Relaxed structures from a DFT study of interstitial Si in HfZrO4 (Cmmm)

They can include metastable forms and reference structures, such as a clean host or a free molecule. Learned potentials proposed many of the starting structures, and made any amorphous part.

A periodic cell (Hf12O48SiZr12, charge -1, atomic moments summing to 0.6 μB), relaxed in r2SCAN:
73
Lattice="6.855 -6.8707 0 -6.855 -6.8707 0 0 0 -9.7154" pbc="T T T"
O 1.344 -10.389 -9.672
O 4.754 -6.877 -9.689
Hf 6.837 -6.866 -9.688
O -1.36 -3.575 -9.686
O 1.368 -3.598 -9.712
O -4.774 -6.853 -9.64
O -0.006 -12.423 -8.096
Zr -0.045 -10.31 -8.094
O -3.389 -9.007 -8.095
O 3.389 -8.999 -8.095
O -0.075 -8.19 -8.093
Zr -3.353 -6.881 -8.094
Zr 3.36 -6.893 -8.096
O -0.023 -5.609 -8.095
O -3.415 -4.797 -8.096
O 3.449 -4.796 -8.095
Zr 0.025 -3.46 -8.093
O -0.015 -1.355 -8.095
O -1.341 -10.436 -6.452
O 1.345 -10.389 -6.519
O -4.774 -6.851 -6.548
Hf -0.046 -6.869 -6.459
O 4.754 -6.875 -6.503
Hf 6.837 -6.865 -6.502
O -1.361 -3.574 -6.505
O 1.369 -3.599 -6.478
Hf -3.406 -3.482 -6.477
Hf 3.404 -3.473 -6.467
O -2.106 -6.822 -6.414
O 2.048 -6.84 -6.444
O -0.016 -8.383 -5.057
O 0.153 -1.365 -5.054
Zr 0.068 -10.516 -4.876
O -3.371 -8.963 -4.899
O 3.492 -8.975 -4.926
Zr -3.597 -6.86 -4.889
Zr 3.464 -6.861 -4.881
O 0.004 -12.556 -4.78
O -3.629 -4.769 -4.831
O 3.443 -4.768 -4.819
Zr -0.049 -3.45 -4.742
O -0.078 -5.834 -4.574
Hf -3.393 -10.255 -3.238
O -1.277 -10.232 -3.237
O 1.325 -9.982 -3.237
Hf 0.237 -7.612 -3.236
O 2.123 -7.066 -3.238
O -4.82 -7.031 -3.238
O 4.75 -6.795 -3.238
O -2.027 -6.748 -3.234
Si -1.138 -5.208 -3.235
Hf -3.137 -3.344 -3.238
O 1.473 -3.256 -3.236
O -1.199 -2.384 -3.238
Hf -0.113 -0.428 -3.238
O -0.072 -5.838 -1.899
O 0.005 -12.558 -1.694
O 3.444 -4.767 -1.655
Zr -0.044 -3.45 -1.732
Zr 0.066 -10.518 -1.599
O -3.373 -8.964 -1.576
Zr -3.599 -6.861 -1.585
Zr 3.463 -6.86 -1.593
O -3.624 -4.77 -1.646
O 3.488 -8.974 -1.549
O -0.02 -8.386 -1.417
O 0.157 -1.365 -1.423
O -2.106 -6.823 -0.059
O -1.341 -10.437 -0.021
Hf -0.047 -6.87 -0.015
O 2.047 -6.84 -0.031
Hf -3.406 -3.481 0.001
Hf 3.405 -3.472 -0.006

A periodic cell (Hf12O48SiZr12, charge +1, atomic moments summing to 0.7 μB), relaxed in r2SCAN:
73
Lattice="6.855 -6.8707 0 -6.855 -6.8707 0 0 0 -9.7154" pbc="T T T"
O 1.361 -10.435 -9.697
O 4.752 -6.88 -9.691
Hf 6.831 -6.864 -9.675
Hf 3.423 -3.467 -9.711
O -4.779 -6.814 -9.643
O -0.013 -12.431 -8.089
Zr -0.017 -10.324 -8.097
O -3.403 -9.003 -8.095
O 3.403 -9.004 -8.102
O -0.06 -8.194 -8.096
Zr -3.351 -6.876 -8.095
Zr 3.348 -6.89 -8.096
O -0.049 -5.6 -8.095
O -3.373 -4.782 -8.099
O 3.427 -4.784 -8.093
Zr 0.011 -3.47 -8.08
O -0.02 -1.367 -8.095
O -1.338 -10.428 -6.466
O 1.353 -10.421 -6.505
Hf -0.055 -6.89 -6.475
O 4.75 -6.875 -6.505
Hf 6.828 -6.875 -6.508
O -4.785 -6.837 -6.55
Hf -3.417 -3.478 -6.483
Hf 3.413 -3.462 -6.474
O -2.113 -6.836 -6.411
O 2.035 -6.822 -6.444
O -1.342 -3.561 -6.448
O 1.344 -3.573 -6.447
O -0.006 -8.385 -5.067
O 0.162 -1.38 -5.03
Zr 0.039 -10.526 -4.89
O -3.398 -8.965 -4.889
O 3.468 -8.965 -4.931
Zr -3.622 -6.879 -4.899
Zr 3.463 -6.833 -4.892
O -0.002 -12.563 -4.78
O -3.517 -4.755 -4.802
O 3.452 -4.752 -4.822
Zr -0.021 -3.417 -4.769
O -0.112 -5.791 -4.567
Hf -3.374 -10.259 -3.239
O -1.274 -10.217 -3.24
O 1.335 -9.951 -3.239
Hf 0.286 -7.683 -3.239
O -4.83 -6.999 -3.236
O 2.121 -7.04 -3.24
O -2.037 -6.845 -3.243
O 4.744 -6.797 -3.238
Si -1.178 -5.382 -3.243
Hf -3.219 -3.277 -3.246
O 1.445 -3.338 -3.231
O -1.22 -2.419 -3.208
Hf -0.126 -0.393 -3.233
O -0.131 -5.793 -1.907
O -0.009 -12.561 -1.694
O -3.44 -4.757 -1.695
O 3.449 -4.752 -1.652
Zr 0.021 -3.398 -1.675
Zr 0.039 -10.524 -1.591
O -3.393 -8.966 -1.584
O 3.446 -8.965 -1.551
Zr -3.616 -6.889 -1.576
Zr 3.461 -6.836 -1.586
O -0.005 -8.386 -1.409
O 0.207 -1.366 -1.434
O -2.111 -6.847 -0.06
O -1.334 -10.433 -0.011
Hf -0.056 -6.887 -0.002
O 2.035 -6.815 -0.034
O 1.356 -3.571 -0.007
Hf -3.406 -3.474 -0.002
O -1.328 -3.55 -0.034

A periodic cell (Hf12O48SiZr12, charge +3, atomic moments summing to 0.7 μB), relaxed in r2SCAN:
73
Lattice="6.855 -6.8707 0 -6.855 -6.8707 0 0 0 -9.7154" pbc="T T T"
O -1.27 -10.272 -9.682
O 4.745 -6.954 -9.713
Hf -0.045 -6.865 -9.664
Hf -3.314 -3.552 -9.678
Hf 3.512 -3.537 -9.713
O -1.27 -3.387 -9.652
O 1.432 -10.428 -9.646
O -2.106 -7.015 -9.607
O 2.042 -6.893 -9.649
O -0.048 -12.45 -8.066
Zr 0.019 -10.41 -8.083
O -3.529 -9.096 -8.082
O 3.446 -9.055 -8.111
Zr -3.626 -7.046 -8.094
Zr 3.473 -6.92 -8.118
O -0.171 -5.442 -8.123
O 3.48 -4.842 -8.056
Zr 0.227 -3.314 -8.136
O 0.04 -1.297 -8.075
O 0.161 -8.234 -7.911
O -3.112 -4.892 -7.88
O 1.386 -10.36 -6.442
O -1.305 -10.34 -6.442
Hf 3.384 -10.188 -6.442
Si 0.508 -7.551 -6.442
O -2.294 -7.186 -6.443
O 2.076 -7.095 -6.443
O 4.729 -6.963 -6.441
O -4.878 -6.878 -6.443
Hf 6.78 -6.869 -6.442
Hf -1.298 -5.504 -6.442
O 1.406 -3.526 -6.441
Hf 3.497 -3.521 -6.442
O -1.248 -3.438 -6.442
O 0.162 -8.234 -4.973
O -3.11 -4.893 -5.006
O -0.048 -12.449 -4.817
Zr 0.018 -10.409 -4.801
O -3.526 -9.095 -4.802
O 3.446 -9.056 -4.773
Zr -3.626 -7.046 -4.791
Zr 3.473 -6.92 -4.766
O -0.17 -5.444 -4.762
O 3.48 -4.842 -4.828
O 0.042 -1.296 -4.809
Zr 0.224 -3.314 -4.747
O -2.105 -7.014 -3.279
O 1.432 -10.428 -3.238
O -1.27 -10.274 -3.202
O 4.745 -6.954 -3.171
Hf -0.045 -6.865 -3.22
O 2.042 -6.892 -3.234
Hf 6.819 -6.867 -3.155
Hf -3.316 -3.552 -3.206
Hf 3.511 -3.537 -3.172
O -1.27 -3.387 -3.231
O -4.804 -6.855 -3.136
O 1.421 -3.505 -3.132
O -0.058 -12.408 -1.584
Zr 0.133 -10.295 -1.584
O -3.378 -9.069 -1.585
O 3.439 -9.108 -1.585
O 0.03 -8.193 -1.584
Zr -3.35 -6.973 -1.586
Zr 3.339 -6.982 -1.584
O -0.077 -5.6 -1.584
O -3.265 -4.852 -1.585
O 3.495 -4.861 -1.584
Zr -0.016 -3.453 -1.584
O 0.011 -1.336 -1.584
O -4.803 -6.856 -0.035
Hf 6.82 -6.867 -0.013
O 1.421 -3.503 -0.037

A periodic cell (Hf24O96SiZr24, charge +2), relaxed in r2SCAN:
145
Lattice="-13.71 0 0 -6.855 -6.8707 9.7154 -6.855 6.8707 9.7154" pbc="T T T"
Zr -10.5 -0.105 1.58
Zr -3.427 -0.028 1.577
Si -6.399 -0.533 3.237
O -9.207 -0.233 3.236
O -4.767 -0.201 3.237
O -15.854 0.007 3.237
Hf -13.808 0.003 3.237
O -11.757 0.024 3.237
Hf -8.087 1.358 3.238
O -6.654 -1.328 4.729
O -10.05 2.041 4.733
O -10.374 -2.157 4.871
O -17.123 -2.139 4.875
O -13.719 -1.317 4.865
Zr -10.499 -0.105 4.894
Zr -17.137 -0.027 4.898
O -13.762 1.326 4.859
O -3.438 2.087 4.854
Zr -13.706 3.438 4.869
O -7.085 1.531 5.017
O -8.984 -0.1 6.41
Hf -6.91 0.041 6.449
Hf -17.131 -3.463 6.475
O -12.36 -3.459 6.482
Hf -10.277 -3.472 6.495
O -5.498 -3.46 6.481
O -15.053 -3.435 6.463
O -8.185 -3.381 6.466
O -15.831 -0.035 6.494
Hf -13.767 0.012 6.478
O -11.688 0.038 6.541
O -4.816 0.023 6.461
Hf -17.096 3.416 6.48
O -12.323 3.389 6.453
Hf -10.216 3.395 6.477
O -15.033 3.456 6.478
O -5.469 3.465 6.535
O -8.172 3.579 6.483
O -13.764 -5.549 8.126
O -6.906 -5.517 8.105
O -17.063 -4.785 8.115
O -10.264 -4.784 8.101
Zr -13.736 -3.42 8.066
Zr -6.817 -3.403 8.096
O -17.16 -2.146 8.117
O -10.27 -2.136 8.094
O -13.719 -1.302 8.089
O -6.856 -1.301 8.072
Zr -17.189 -0.032 8.112
Zr -10.253 -0.032 8.107
O -6.907 1.322 8.064
O -13.76 1.353 8.085
O -17.12 2.087 8.089
O -10.212 2.085 8.074
Zr -13.67 3.468 8.093
Zr -6.878 3.451 8.124
O -17.125 4.735 8.096
O -10.303 4.724 8.074
O -13.711 5.57 8.119
O -6.863 5.569 8.101
Hf -6.912 -6.858 9.712
Hf -13.765 -6.828 9.74
O -11.672 -6.846 9.729
O -19.178 -3.482 9.736
Hf -17.071 -3.476 9.713
Hf -10.242 -3.456 9.711
O -12.324 -3.406 9.655
O -8.178 -3.415 9.711
O -15.026 -3.291 9.708
O -18.502 0.009 9.725
O -15.81 -0.004 9.705
Hf -13.723 0.046 9.672
O -11.635 0.009 9.697
O -8.943 -0.026 9.726
Hf -6.868 0.005 9.712
O -19.215 3.411 9.709
Hf -17.131 3.399 9.695
O -12.352 3.41 9.71
Hf -10.274 3.406 9.714
O -8.197 3.434 9.726
O -15.039 3.489 9.723
O -8.976 6.836 9.696
O -15.84 6.771 9.78
O -13.943 -5.338 11.173
O -20.617 -5.545 11.33
O -10.293 -4.784 11.336
Zr -20.561 -3.433 11.32
Zr -13.558 -3.252 11.254
O -17.146 -2.128 11.317
O -10.313 -2.135 11.333
O -20.558 -1.326 11.326
O -13.704 -1.236 11.336
Zr -17.139 0.005 11.332
Zr -10.302 -0.013 11.337
O -20.577 1.318 11.333
O -13.723 1.353 11.319
O -17.113 2.094 11.337
O -10.274 2.094 11.334
Zr -20.55 3.43 11.341
Zr -13.703 3.415 11.327
O -17.23 4.714 11.319
O -10.268 4.732 11.314
O -20.575 5.553 11.324
O -16.906 -4.83 11.456
O -13.509 5.542 11.461
O -19.202 -3.469 12.952
O -12.344 -3.451 12.953
Hf -10.247 -3.456 12.953
O -21.896 -3.43 12.952
O -14.98 -3.405 12.953
Hf -17.198 -3.325 12.952
O -22.659 -0.029 12.953
Hf -20.578 -0.005 12.952
O -18.485 -0.025 12.953
O -15.795 -0.013 12.953
O -11.646 0.011 12.952
Hf -13.719 0.085 12.953
O -21.902 3.439 12.953
O -19.214 3.407 12.952
Hf -17.13 3.41 12.953
O -12.354 3.4 12.953
Hf -10.27 3.422 12.953
O -15.054 3.46 12.952
O -17.147 -2.128 14.588
O -10.312 -2.135 14.572
O -20.558 -1.326 14.579
O -13.703 -1.236 14.57
Zr -17.139 0.005 14.573
Zr -10.303 -0.013 14.568
O -20.576 1.318 14.572
O -13.723 1.353 14.587
O -23.985 2.095 14.571
O -17.113 2.095 14.569
Zr -20.549 3.43 14.565
Zr -13.703 3.416 14.577
Zr -13.559 -3.252 14.653
O -22.653 -0.027 16.178
Hf -20.578 0.004 16.193
O -18.502 0.009 16.181
O -15.81 -0.004 16.2
Hf -13.723 0.045 16.233
O -11.636 0.01 16.208
Zr -23.962 -0.031 17.798
Zr -17.188 -0.033 17.794
O -25.398 0.04 19.363

A periodic cell (Hf24O96SiZr24, charge +4), relaxed in r2SCAN:
145
Lattice="-13.71 0 0 -6.855 -6.8707 9.7154 -6.855 6.8707 9.7154" pbc="T T T"
O -2.115 0.002 0.002
Zr -3.492 0.009 1.649
Zr -10.215 0.049 1.682
O -15.793 -0.003 3.223
O -11.62 0.045 3.221
O -8.942 0.024 3.241
Hf -6.843 -0.025 3.228
Hf -13.706 0.019 3.287
O -4.78 -0.003 3.255
O -3.462 -2.116 4.847
O -6.856 1.331 4.833
O -3.427 2.104 4.832
O -10.317 -2.092 4.862
O -13.724 -1.333 4.861
O -6.85 -1.321 4.867
Zr -17.112 0.012 4.861
Zr -10.308 0.007 4.897
O -13.704 1.316 4.875
O -10.289 2.119 4.875
Zr -13.684 3.428 4.897
Zr -6.88 3.422 4.861
O -8.263 -3.456 6.379
Hf -17.191 -3.364 6.409
Hf -6.843 0.065 6.435
Hf -17.15 3.369 6.435
O -15.121 -3.49 6.505
O -12.402 -3.441 6.462
Hf -10.362 -3.446 6.453
O -15.793 -0.015 6.479
Hf -13.711 -0.013 6.496
O -11.63 -0.006 6.496
O -8.928 0.015 6.466
O -4.769 0.003 6.475
O -15.064 3.42 6.466
O -12.363 3.441 6.496
Hf -10.281 3.448 6.497
O -5.514 3.431 6.475
O -8.199 3.45 6.479
O -5.576 -3.413 6.551
Zr -7.146 -3.222 7.98
O -13.719 -5.554 8.083
O -6.586 -5.465 8.148
O -17.406 -4.842 8.147
O -10.274 -4.752 8.083
Zr -13.701 -3.445 8.073
O -17.145 -2.135 8.1
O -10.202 -2.123 8.079
O -13.716 -1.34 8.092
O -6.859 -1.278 8.092
Zr -17.132 0.018 8.097
Zr -10.262 0.012 8.098
O -13.728 1.313 8.102
O -6.85 1.334 8.104
O -17.142 2.101 8.104
O -10.264 2.122 8.103
Zr -13.731 3.423 8.098
Zr -6.861 3.417 8.097
O -17.134 4.713 8.092
O -10.276 4.775 8.092
O -13.791 5.558 8.079
O -6.847 5.57 8.1
Si -18.851 -5.153 8.861
O -18.555 -6.579 9.623
O -19.147 -3.727 9.622
O -15.801 -6.849 9.718
O -8.191 -3.457 9.718
O -15.023 -3.438 9.717
O -12.359 -3.44 9.696
Hf -10.308 -3.438 9.71
O -15.797 -0.057 9.727
Hf -20.552 0.026 9.734
O -18.476 -0.005 9.719
Hf -13.699 -0.017 9.707
O -11.615 -0.021 9.701
O -8.917 -0.001 9.713
O -19.226 3.439 9.719
Hf -17.151 3.409 9.735
O -15.076 3.436 9.713
O -12.377 3.456 9.702
Hf -10.294 3.453 9.707
O -8.196 3.492 9.727
Hf -16.958 -3.196 9.829
Hf -7.034 6.632 9.829
O -20.585 -5.605 11.282
O -13.702 -5.551 11.333
O -10.29 -4.755 11.333
O -17.118 -4.702 11.281
O -10.271 -2.116 11.323
O -20.519 -1.381 11.295
O -13.696 -1.33 11.334
Zr -10.263 -0.002 11.311
Zr -17.148 0.079 11.349
O -13.713 1.323 11.313
O -10.28 2.112 11.313
Zr -20.554 3.356 11.349
Zr -13.729 3.437 11.311
O -17.183 4.816 11.295
O -10.297 4.765 11.334
O -13.722 5.551 11.324
Zr -20.633 -3.484 11.398
Zr -13.646 -3.445 11.364
O -17.157 -2.057 11.404
O -20.556 1.288 11.351
O -17.146 2.146 11.351
O -20.543 5.492 11.403
O -19.227 -3.481 12.936
O -15.054 -3.434 12.939
Hf -10.294 -3.41 12.944
O -15.772 0.026 12.945
Hf -13.704 0.018 12.909
O -11.624 0.002 12.922
O -21.931 3.409 12.944
O -12.368 3.432 12.923
Hf -10.289 3.417 12.91
O -21.905 -3.46 12.956
Hf -17.142 -3.455 13.003
O -12.357 -3.433 12.97
Hf -20.551 -0.055 12.966
O -22.639 -0.017 12.954
O -18.464 0.004 12.97
O -19.238 3.431 12.97
Hf -17.151 3.49 12.966
O -15.063 3.452 12.954
Zr -10.327 0.009 14.521
O -20.548 1.304 14.548
O -17.155 2.13 14.548
Zr -13.666 3.425 14.521
O -23.997 -2.115 14.583
O -17.123 -2.103 14.577
O -20.531 -1.344 14.577
O -13.676 -1.32 14.563
Zr -17.083 0.016 14.557
O -13.648 1.311 14.582
O -10.345 2.124 14.582
Zr -20.62 3.419 14.557
Hf -13.656 -0.073 16.124
O -22.585 0.02 16.095
Hf -20.485 0.01 16.168
O -18.446 0.005 16.177
O -15.726 0.053 16.22
O -11.562 -0.022 16.266
Zr -23.702 -0.214 17.696
Zr -17.146 0.008 17.789
Hf -20.54 0.002 19.426
O -18.489 0.003 19.411

A periodic cell (Hf24O96SiZr24), relaxed in r2SCAN:
145
Lattice="-13.71 0 0 -6.855 -6.8707 9.7154 -6.855 6.8707 9.7154" pbc="T T T"
Zr -10.236 0.009 1.581
Zr -3.454 0.003 1.605
O -15.79 -0.003 3.219
Hf -13.718 -0.019 3.238
O -11.631 -0.031 3.198
Hf -6.871 -0.003 3.219
O -8.94 0.043 3.263
O -4.787 0.05 3.275
O -6.875 -1.49 4.658
O -3.399 -2.096 4.819
Zr -17.069 0.024 4.828
Zr -10.38 0.022 4.791
O -10.361 2.112 4.827
O -10.27 -2.087 4.853
O -13.703 -1.331 4.859
O -13.67 1.306 4.858
O -17.101 2.109 4.894
Zr -13.626 3.43 4.871
Zr -6.896 3.454 4.997
O -6.935 1.097 5.131
Hf -17.132 -3.365 6.473
O -15.08 -3.417 6.474
O -12.373 -3.423 6.479
Hf -10.294 -3.412 6.473
O -8.199 -3.379 6.472
O -5.59 -3.071 6.475
Hf -6.571 -0.765 6.476
O -4.717 -0.15 6.478
O -15.763 -0.002 6.474
Hf -13.699 -0.009 6.477
O -11.6 -0.031 6.482
O -8.821 0.067 6.469
Si -7.959 1.574 6.467
O -12.27 3.45 6.474
Hf -17.076 3.492 6.476
O -14.977 3.459 6.475
Hf -10.089 3.539 6.457
O -5.37 3.652 6.478
O -8.087 4.476 6.514
O -6.962 1.095 7.827
O -6.886 -5.655 8.018
O -17.226 -4.735 8.037
Zr -6.832 3.476 7.982
O -13.719 -5.551 8.085
O -10.307 -4.735 8.091
Zr -6.881 -3.634 8.136
Zr -13.717 -3.442 8.123
O -17.11 -2.096 8.127
O -10.265 -2.088 8.098
O -13.707 -1.33 8.095
Zr -17.066 0.024 8.123
O -13.674 1.308 8.09
O -17.094 2.109 8.058
O -10.247 2.114 8.082
Zr -13.619 3.432 8.072
O -17.086 4.777 8.134
O -10.296 4.782 8.128
O -13.703 5.549 8.101
Zr -10.361 0.006 8.155
O -6.88 -1.491 8.293
O -6.672 5.537 8.284
O -11.653 -6.855 9.727
O -8.957 -6.857 9.711
Hf -20.575 -6.835 9.743
O -19.234 -3.533 9.723
Hf -17.14 -3.454 9.708
O -15.062 -3.471 9.725
O -8.215 -3.525 9.716
O -12.369 -3.439 9.727
Hf -10.301 -3.434 9.726
O -15.789 0 9.733
Hf -13.717 -0.015 9.715
O -11.629 -0.01 9.737
O -8.94 0.031 9.696
Hf -6.874 0.002 9.729
O -18.499 0.057 9.67
O -19.179 3.301 9.705
Hf -17.125 3.419 9.702
O -15.024 3.415 9.689
O -12.337 3.432 9.731
Hf -10.248 3.439 9.71
O -8.191 3.362 9.684
O -18.479 -6.796 9.754
O -13.726 -5.566 11.329
O -17.128 -4.763 11.33
O -10.274 -4.763 11.327
O -17.16 -2.106 11.305
O -10.27 -2.111 11.345
O -20.595 -1.313 11.311
O -13.715 -1.332 11.334
Zr -17.17 0.004 11.343
O -20.584 1.309 11.337
O -13.712 1.321 11.29
O -17.121 2.108 11.343
O -10.26 2.109 11.326
Zr -20.55 3.433 11.265
Zr -13.716 3.426 11.303
O -17.11 4.761 11.319
O -10.291 4.761 11.346
O -20.573 5.54 11.329
O -20.57 -5.547 11.384
Zr -20.591 -3.438 11.36
Zr -13.702 -3.439 11.419
Zr -10.245 0.009 11.368
O -13.738 5.555 11.354
O -19.212 -3.412 12.922
Hf -17.124 -3.435 12.938
O -18.51 0.016 12.941
O -15.816 0.016 12.948
Hf -13.724 0.024 12.931
O -11.629 0.059 12.918
O -15.059 3.349 12.944
O -12.368 3.34 12.94
O -21.909 3.404 12.943
O -19.218 3.434 12.94
Hf -17.146 3.445 12.941
O -12.346 -3.566 12.983
O -21.894 -3.458 12.978
O -15.074 -3.533 12.962
Hf -10.293 -3.449 12.969
O -22.66 0.028 12.985
Hf -20.593 0.008 12.964
Hf -10.275 3.418 12.95
O -13.587 -1.349 14.394
O -23.939 -2.094 14.534
O -17.13 -2.086 14.528
Zr -13.729 3.234 14.528
O -20.564 -1.322 14.565
Zr -17.182 0.033 14.57
Zr -10.366 0.006 14.595
O -13.734 1.214 14.648
O -20.574 1.32 14.58
O -17.157 2.137 14.572
O -10.366 2.136 14.622
Zr -20.563 3.428 14.554
Hf -13.854 -0.388 16.197
O -11.696 -0.094 16.186
O -22.69 0.017 16.193
Hf -20.614 -0.015 16.191
O -18.519 0.001 16.186
O -15.854 0.092 16.19
Zr -24.084 0.005 17.787
Zr -17.187 0.026 17.808
O -22.658 0.027 19.391
Hf -20.592 0.009 19.416

A periodic cell (Hf24O96SiZr24, charge -2), relaxed in r2SCAN:
145
Lattice="-13.71 0 0 -6.855 -6.8707 9.7154 -6.855 6.8707 9.7154" pbc="T T T"
Zr -10.368 0.011 1.599
Zr -3.365 0.013 1.596
Hf -13.721 -0.026 3.25
O -8.944 -0.044 3.234
Hf -6.858 -0.006 3.214
O -4.764 -0.019 3.241
O -15.788 -0.035 3.271
O -11.65 0.006 3.281
O -10.297 -2.106 4.848
Zr -10.256 -0.016 4.836
O -13.783 1.291 4.82
O -10.221 2.098 4.795
O -17.148 -2.115 4.891
O -13.699 -1.337 4.865
O -6.846 -1.336 4.873
Zr -3.451 -0.009 4.853
O -6.878 1.319 4.864
O -3.469 2.102 4.851
Zr -13.685 3.429 4.87
Zr -6.89 3.427 4.854
Hf -10.285 -3.423 6.446
O -12.369 3.041 6.387
Hf -10.358 3.301 6.412
O -15.136 3.414 6.385
Hf -17.138 -3.502 6.489
O -5.51 -3.461 6.483
O -15.057 -3.436 6.468
O -12.354 -3.425 6.469
O -8.201 -3.419 6.482
O -15.798 -0.023 6.474
Hf -13.706 0.01 6.468
O -11.622 0.015 6.471
O -8.936 -0.013 6.478
Hf -6.855 -0.012 6.473
O -4.779 0.006 6.492
Hf -17.213 3.409 6.468
O -5.563 3.401 6.485
O -8.259 3.454 6.479
O -6.862 -5.551 8.096
O -13.685 -5.502 8.097
O -17.073 -4.804 8.097
O -10.259 -4.684 8.097
Zr -13.715 -3.44 8.096
Zr -6.852 -3.444 8.096
O -17.154 -2.148 8.096
O -10.278 -2.103 8.096
O -13.698 -1.32 8.096
O -6.85 -1.332 8.096
Zr -17.114 -0.041 8.096
Zr -10.291 -0.023 8.096
O -13.788 1.286 8.097
O -6.885 1.314 8.096
O -17.127 2.094 8.096
O -10.205 2.102 8.096
Zr -13.992 3.378 8.096
Zr -6.939 3.42 8.096
O -17.178 4.717 8.096
O -10.633 4.758 8.098
Si -12.37 5.214 8.094
O -6.852 5.522 8.096
O -19.219 -3.461 9.71
Hf -17.137 -3.5 9.703
O -15.056 -3.436 9.724
O -12.354 -3.424 9.723
Hf -10.285 -3.421 9.746
O -8.201 -3.419 9.711
Hf -20.564 -0.012 9.719
O -18.489 0.006 9.701
O -15.798 -0.022 9.719
Hf -13.706 0.009 9.724
O -11.622 0.015 9.721
O -8.936 -0.013 9.715
O -19.273 3.401 9.707
Hf -17.213 3.409 9.724
O -8.258 3.453 9.714
Hf -13.667 6.831 9.687
Hf -20.523 6.854 9.693
O -12.368 3.047 9.805
Hf -10.356 3.301 9.78
O -15.135 3.415 9.807
O -15.787 -6.683 9.905
O -11.579 -6.487 9.894
O -20.567 -5.568 11.324
Zr -13.702 -3.465 11.335
Zr -20.581 -3.449 11.34
O -17.148 -2.115 11.301
O -10.297 -2.106 11.346
O -20.556 -1.337 11.32
O -13.698 -1.337 11.328
Zr -17.16 -0.008 11.339
O -20.587 1.318 11.328
O -17.178 2.103 11.342
Zr -20.598 3.427 11.338
Zr -13.684 3.429 11.322
O -10.36 4.747 11.286
O -17.18 4.757 11.312
O -20.561 5.534 11.316
O -13.708 -5.534 11.392
O -17.197 -4.736 11.374
O -10.178 -4.718 11.376
Zr -10.257 -0.017 11.357
O -13.782 1.292 11.372
O -10.225 2.097 11.397
O -13.681 5.53 11.358
O -19.223 -3.443 12.941
Hf -17.152 -3.38 12.928
O -15.788 -0.036 12.922
Hf -13.72 -0.026 12.943
O -11.65 0.005 12.912
O -19.226 3.439 12.936
Hf -17.13 3.445 12.935
O -21.911 -3.43 12.954
O -15.073 -3.39 12.95
O -12.371 -3.433 12.973
Hf -10.275 -3.427 12.973
O -22.654 -0.043 12.959
Hf -20.568 -0.006 12.977
O -18.474 -0.018 12.951
O -15.056 3.444 12.954
O -12.369 3.429 12.968
O -21.928 3.479 12.957
Hf -10.297 3.489 12.98
O -20.536 -1.341 14.549
O -20.563 1.337 14.516
O -10.343 2.134 14.535
O -17.032 2.154 14.531
O -17.217 -2.123 14.623
O -10.325 -2.114 14.596
O -13.706 -1.336 14.592
Zr -17.075 0.014 14.596
Zr -10.368 0.01 14.593
O -13.713 1.304 14.583
Zr -20.558 3.405 14.573
Zr -13.726 3.423 14.568
O -22.642 0.189 16.004
O -18.434 0.388 16.013
Hf -20.522 -0.039 16.22
O -15.795 -0.036 16.25
Hf -13.668 -0.016 16.215
O -11.589 -0.03 16.251
O -21.509 -1.077 17.812
Zr -23.613 -0.103 17.812
Zr -17.281 0.167 17.811
O -25.299 -0.031 19.371
O -15.794 -0.036 19.374
